Relaxed structures: GeSn2N4

Shear strain was applied to GeSn2N4 between [100] and [010]. The strain is the decrease of the right angle between them, in hundredths of a radian. Indices refer to the conventional cell of the ordered crystal (P21/m). On the hexagonal axes of the simpler crystal in which Sn and Ge aren't told apart, [010] is of the type <0001> and [100] is of the type <11-20>. Only the atoms relaxed in the strained cells.

GeSn2N4 (P21/m), +1.8% shear strain between [100] and [010], relaxed in PBEsol:
{"group": "P-1", "cell": {"a": 3.31, "b": 8.523, "c": 8.61, "alpha": 60.94, "beta": 89.5, "gamma": 88.97}, "sites": [["Ge", "2i", 0.2562, 0.5883, 0.2433], ["N", "2i", 0.2432, 0.9848, 0.3272], ["N", "2i", 0.2481, 0.3409, 0.7006], ["N", "2i", 0.2563, 0.6763, 0.0001], ["N", "2i", 0.2683, 0.3448, 0.3302], ["Sn", "2i", 0.2431, 0.2544, 0.152], ["Sn", "2i", 0.2515, 0.1698, 0.5947]]}

GeSn2N4 (P21/m), +3.6% shear strain between [100] and [010], relaxed in PBEsol:
{"group": "P-1", "cell": {"a": 3.31, "b": 8.524, "c": 8.61, "alpha": 60.94, "beta": 89.0, "gamma": 87.94}, "sites": [["Ge", "2i", 0.2623, 0.5878, 0.2434], ["N", "2i", 0.2362, 0.9844, 0.327], ["N", "2i", 0.2463, 0.3421, 0.6997], ["N", "2i", 0.2628, 0.6773, 0], ["N", "2i", 0.2851, 0.3441, 0.3298], ["Sn", "2i", 0.2359, 0.254, 0.1521], ["Sn", "2i", 0.2533, 0.1703, 0.5945]]}

GeSn2N4 (P21/m), +5.4% shear strain between [100] and [010], relaxed in PBEsol:
{"group": "P-1", "cell": {"a": 3.311, "b": 8.526, "c": 8.611, "alpha": 60.93, "beta": 88.5, "gamma": 86.91}, "sites": [["Ge", "2i", 0.2684, 0.5872, 0.2435], ["N", "2i", 0.2289, 0.9836, 0.3268], ["N", "2i", 0.2444, 0.3439, 0.6982], ["N", "2i", 0.2697, 0.6791, 0.9999], ["N", "2i", 0.3003, 0.3431, 0.3292], ["Sn", "2i", 0.2281, 0.2532, 0.1525], ["Sn", "2i", 0.2555, 0.171, 0.5942]]}
